Relaxed structures: W2Ga2Al7

Films of W2Ga2Al7 with (010) faces were cut to different thicknesses. Each has the bulk's composition, and bare surfaces. Indices refer to the conventional cell of the ordered crystal (C2/m). The in-plane lattice was held at the bulk's, and all atoms relaxed.

W2Ga2Al7 (C2/m), relaxed in PBEsol:
{"group": "C2/m", "cell": {"a": 6.994, "b": 8.122, "c": 6.571, "beta": 110.11}, "sites": [["Al", "2c", 0, 0, 0.5], ["Al", "4i", 0.2053, 0, 0.9811], ["Al", "8j", 0.1932, 0.3063, 0.6594], ["Ga", "4g", 0, 0.2679, 0], ["W", "4i", 0.1112, 0.5, 0.3041]]}

W2Ga2Al7 (C2/m), relaxed in r2SCAN+SOC:
{"group": "C2/m", "cell": {"a": 7.044, "b": 8.144, "c": 6.554, "beta": 110.52}, "sites": [["Al", "2c", 0, 0, 0.5], ["Al", "4i", 0.2101, 0, 0.9855], ["Al", "8j", 0.1908, 0.3041, 0.6587], ["Ga", "4g", 0, 0.2642, 0], ["W", "4i", 0.1104, 0.5, 0.302]]}

The (010) surface of W2Ga2Al7 (C2/m), 4.1 Å film, relaxed in r2SCAN:
11
Lattice="6.5507 -0.0296 0 -2.4359 6.6078 0 0 0 16.7768" pbc="T T F"
Ga 0 0 6.547
Al 3.774 1.441 7.033
Al 0.341 5.137 7.033
W 1.713 0.562 8.388
Al -0.445 2.213 8.388
Al 2.057 3.289 8.388
Al 4.56 4.365 8.388
W 2.402 6.016 8.388
Al 3.774 1.441 9.744
Al 0.341 5.137 9.744
Ga 0 0 10.23

The (010) surface of W2Ga2Al7 (C2/m), 4.1 Å film, relaxed in PBEsol:
11
Lattice="6.5721 0.0053 0 -2.4088 6.5649 0 0 0 16.7768" pbc="T T F"
Ga 0 0 6.56
Al 3.788 1.438 7.019
Al 0.376 5.132 7.019
W 1.729 0.582 8.388
Al -0.438 2.193 8.388
Al 2.082 3.285 8.388
Al 4.602 4.377 8.388
W 2.434 5.988 8.388
Al 3.788 1.438 9.758
Al 0.376 5.132 9.758
Ga 0 0 10.217

The (010) surface of W2Ga2Al7 (C2/m), 8.1 Å film, relaxed in r2SCAN:
22
Lattice="6.5507 -0.0296 0 -2.4359 6.6078 0 0 0 20.8381" pbc="T T F"
Ga 0 0 6.448
Al 3.77 1.421 7.163
Al 0.344 5.157 7.163
Al 2.057 3.289 8.12
Al -0.484 2.15 8.164
Al 4.599 4.429 8.164
W 1.677 0.606 8.469
W 2.438 5.972 8.469
Al 3.838 1.214 10.061
Al 0.276 5.364 10.061
Ga 0 0 10.317
Ga -1.218 3.304 10.521
Al 1.494 2.06 10.777
Al 2.621 4.518 10.777
W 3.656 2.668 12.369
W 0.459 3.91 12.369
Al 3.275 -0.015 12.718
Al 5.817 1.125 12.674
Al -1.702 5.453 12.674
Al 1.562 1.854 13.675
Al 2.553 4.725 13.675
Ga -1.218 3.304 14.39

The (010) surface of W2Ga2Al7 (C2/m), 8.1 Å film, relaxed in PBEsol:
22
Lattice="6.5721 0.0053 0 -2.4088 6.5649 0 0 0 20.8381" pbc="T T F"
Ga 0 0 6.476
Al 3.794 1.423 7.146
Al 0.37 5.147 7.146
Al 2.082 3.285 8.145
Al -0.475 2.142 8.169
Al 4.638 4.429 8.169
W 1.692 0.632 8.468
W 2.472 5.938 8.468
Al 3.859 1.241 10.043
Al 0.305 5.329 10.043
Ga 0 0 10.296
Ga -1.204 3.282 10.542
Al 1.509 2.046 10.795
Al 2.654 4.524 10.795
W 3.676 2.655 12.37
W 0.487 3.915 12.37
Al 3.286 0.003 12.694
Al 5.843 1.146 12.669
Al -1.679 5.424 12.669
Al 1.574 1.865 13.692
Al 2.589 4.706 13.692
Ga -1.204 3.282 14.362

The (010) surface of W2Ga2Al7 (C2/m), 12.2 Å film, relaxed in r2SCAN:
33
Lattice="6.5507 -0.0296 0 -2.4359 6.6078 0 0 0 24.8994" pbc="T T F"
Ga 0 0 6.478
Al 3.793 1.419 7.13
Al 0.322 5.159 7.13
Al 2.057 3.289 8.1
Al -0.499 2.127 8.234
Al 4.614 4.451 8.234
W 1.695 0.64 8.434
W 2.42 5.938 8.434
Al 3.858 1.235 9.995
Al 0.257 5.344 9.995
Ga 0 0 10.287
Ga -1.218 3.304 10.537
Al 1.494 2.05 10.79
Al 2.621 4.528 10.79
Al 3.275 -0.015 12.45
Al 5.957 1.34 12.45
W 3.629 2.596 12.45
W 0.485 3.982 12.45
Al -1.842 5.238 12.45
Al 1.494 2.05 14.109
Al 2.621 4.528 14.109
Ga -1.218 3.304 14.363
Ga 0 0 14.612
Al 3.858 1.235 14.904
Al 0.257 5.344 14.904
W 1.695 0.64 16.465
W 2.42 5.938 16.465
Al -0.499 2.127 16.666
Al 4.614 4.451 16.666
Al 2.057 3.289 16.8
Al 3.793 1.419 17.769
Al 0.322 5.159 17.769
Ga 0 0 18.422

The (010) surface of W2Ga2Al7 (C2/m), 12.2 Å film, relaxed in PBEsol:
33
Lattice="6.5721 0.0053 0 -2.4088 6.5649 0 0 0 24.8994" pbc="T T F"
Ga 0 0 6.52
Al 3.823 1.432 7.124
Al 0.341 5.138 7.124
Al 2.082 3.285 8.131
Al -0.476 2.133 8.224
Al 4.639 4.437 8.224
W 1.718 0.666 8.447
W 2.445 5.905 8.447
Al 3.879 1.266 9.987
Al 0.284 5.305 9.987
Ga 0 0 10.263
Ga -1.204 3.282 10.554
Al 1.515 2.035 10.818
Al 2.649 4.536 10.818
Al 3.286 0.003 12.45
Al 5.969 1.337 12.45
W 3.654 2.603 12.45
W 0.509 3.967 12.45
Al -1.806 5.233 12.45
Al 1.515 2.035 14.082
Al 2.649 4.536 14.082
Ga -1.204 3.282 14.346
Ga 0 0 14.636
Al 3.879 1.266 14.913
Al 0.284 5.305 14.913
W 1.718 0.666 16.452
W 2.445 5.905 16.452
Al -0.476 2.133 16.675
Al 4.639 4.437 16.675
Al 2.082 3.285 16.769
Al 3.823 1.432 17.775
Al 0.341 5.138 17.775
Ga 0 0 18.379

The (010) surface of W2Ga2Al7 (C2/m), 12.2 Å film, relaxed in r2SCAN+SOC:
33
Lattice="6.5539 -0.0304 0 -2.4379 6.609 0 0 0 24.8994" pbc="T T F"
Ga 0 0 6.478
Al 3.795 1.422 7.132
Al 0.321 5.157 7.132
Al 2.058 3.289 8.103
Al -0.497 2.128 8.236
Al 4.613 4.451 8.236
W 1.696 0.637 8.437
W 2.42 5.942 8.437
Al 3.859 1.236 9.997
Al 0.257 5.342 9.997
Ga 0 0 10.292
Ga -1.219 3.305 10.541
Al 1.493 2.049 10.794
Al 2.623 4.529 10.794
Al 3.277 -0.015 12.45
Al 5.956 1.341 12.45
W 3.628 2.592 12.45
W 0.488 3.986 12.45
Al -1.84 5.237 12.45
Al 1.493 2.049 14.106
Al 2.623 4.529 14.106
Ga -1.219 3.305 14.359
Ga 0 0 14.607
Al 3.859 1.236 14.902
Al 0.257 5.342 14.902
W 1.696 0.637 16.463
W 2.42 5.942 16.463
Al -0.497 2.128 16.663
Al 4.613 4.451 16.663
Al 2.058 3.289 16.796
Al 3.795 1.422 17.767
Al 0.321 5.157 17.767
Ga 0 0 18.421
